Relaxed structures: Ag2CdGeS3Te

The Ag and Cd atoms of Ag2CdGeS3Te were arranged in different patterns on the sites that they share. All patterns used one cell of 16 atoms with 6 of these sites, and the atoms and the lattice relaxed.

Ag2CdGeS3Te (Pc), relaxed in PBEsol (GPAW):
{"group": "Pc", "cell": {"a": 6.929, "b": 8.208, "c": 8.318, "beta": 125.76}, "sites": [["Ag", "2a", 0.5499, 0.2287, 0.0377], ["Ag", "2a", 0.9789, 0.0606, 0.4649], ["Cd", "2a", 0.018, 0.4843, 0.5071], ["Ge", "2a", 0.5279, 0.2563, 0.532], ["S", "2a", 0.3141, 0.2536, 0.6572], ["S", "2a", 0.7547, 0.4904, 0.63], ["S", "2a", 0.7685, 0.0398, 0.6261], ["Te", "2a", 0.2534, 0.2238, 0.1525]]}

Ag2CdGeS3Te (Pc), relaxed in r2SCAN (VASP):
{"group": "Pc", "cell": {"a": 6.961, "b": 8.379, "c": 8.45, "beta": 125.96}, "sites": [["Ag", "2a", 0.5467, 0.2242, 0.0299], ["Ag", "2a", 0.9813, 0.0545, 0.47], ["Cd", "2a", 0.016, 0.4849, 0.5064], ["Ge", "2a", 0.5302, 0.2564, 0.5333], ["S", "2a", 0.3135, 0.2548, 0.6506], ["S", "2a", 0.7514, 0.4854, 0.6295], ["S", "2a", 0.7667, 0.0455, 0.6298], ["Te", "2a", 0.2597, 0.2289, 0.1578]]}

Ag2CdGeS3Te (P1), relaxed in HSE06 (VASP):
16
Lattice="-4.0679 -0.0059 5.8434 4.3461 0.0213 5.8333 0.0262 8.2413 0.0099" pbc="T T T"
Ag 0.033 1.775 0.066
Ge 1.976 4.16 2.64
S 0.239 4.144 4.036
Te -0.033 0.015 4.269
Ag 0.153 2.285 5.825
Ag 0.156 5.992 5.833
S -1.955 2.363 7.214
S 2.226 1.798 7.279
S -1.957 6.017 7.256
S 2.268 6.407 7.289
Ag -1.843 0.122 8.515
Cd 2.387 4.063 8.579
Ge 2.263 8.251 8.665
S 0.389 8.253 9.892
Te -0.024 4.057 10.08
Cd 0.318 6.384 11.634

Ag2CdGeS3Te (P1), relaxed in PBEsol (GPAW):
16
Lattice="-4.0165 -0.0083 5.7605 4.2716 0.023 5.7368 0.0303 8.0935 0.0092" pbc="T T T"
S 0.176 4.085 3.982
Te -0.063 0.061 4.295
Ag 0.172 5.852 5.734
Ag 0.246 2.364 5.76
Ag -3.882 1.584 5.866
S 2.244 1.786 7.107
S -1.865 2.293 7.067
S -1.891 5.985 7.127
S 2.217 6.248 7.132
Ag -1.979 0.13 8.345
Cd 2.276 3.994 8.423
Ge -2.056 4.1 8.373
Ge 2.191 8.096 8.539
S 0.223 0.017 9.693
Te -0.028 3.911 10.011
Cd 0.313 6.281 11.442

Ag2CdGeS3Te (P1), relaxed in r2SCAN (VASP):
16
Lattice="-4.0548 -0.0091 5.808 4.3264 0.028 5.794 0.0359 8.2051 0.0121" pbc="T T T"
S 0.21 4.137 3.99
Te -0.082 0.038 4.316
Ag 0.256 2.373 5.8
Ag 0.186 5.913 5.801
Ag -3.921 1.601 5.916
S -1.891 2.385 7.135
S 2.268 1.789 7.206
S -1.917 6.041 7.217
S 2.262 6.369 7.229
Ag -1.979 0.174 8.417
Ge -2.073 4.165 8.439
Cd 2.321 4.048 8.509
Ge 2.235 8.213 8.618
S 0.317 8.215 9.782
Te -0.037 3.987 10.082
Cd 0.335 6.369 11.55

Ag2CdGeS3Te (Pm), relaxed in PBEsol (GPAW):
{"group": "Pm", "cell": {"a": 6.959, "b": 8.216, "c": 7.108, "beta": 107.25}, "sites": [["Ag", "1a", 0.0192, 0, 0.4858], ["Ag", "1b", 0.5426, 0.5, 0.9857], ["Ag", "2c", 0.5016, 0.282, 0.4999], ["Cd", "2c", 0.0002, 0.2305, 0.0024], ["Ge", "1a", 0.509, 0, 0.9837], ["Ge", "1b", 0.9856, 0.5, 0.4545], ["S", "1a", 0.1629, 0, 0.8601], ["S", "1b", 0.6531, 0.5, 0.3524], ["S", "2c", 0.1267, 0.2722, 0.37], ["S", "2c", 0.6232, 0.2244, 0.8616], ["Te", "1a", 0.6103, 0, 0.3575], ["Te", "1b", 0.1299, 0.5, 0.8376]]}

Ag2CdGeS3Te (Pm), relaxed in r2SCAN (VASP):
{"group": "Pm", "cell": {"a": 6.976, "b": 8.385, "c": 7.156, "beta": 106.35}, "sites": [["Ag", "1a", 0.0207, 0, 0.4877], ["Ag", "1b", 0.5408, 0.5, 0.9852], ["Ag", "2c", 0.5041, 0.2818, 0.5013], ["Cd", "2c", 0.9996, 0.2314, 0.0023], ["Ge", "1a", 0.5089, 0, 0.9837], ["Ge", "1b", 0.9865, 0.5, 0.4521], ["S", "1a", 0.1674, 0, 0.8651], ["S", "1b", 0.6595, 0.5, 0.354], ["S", "2c", 0.1246, 0.278, 0.3685], ["S", "2c", 0.6216, 0.219, 0.8642], ["Te", "1a", 0.6082, 0, 0.353], ["Te", "1b", 0.1245, 0.5, 0.8319]]}
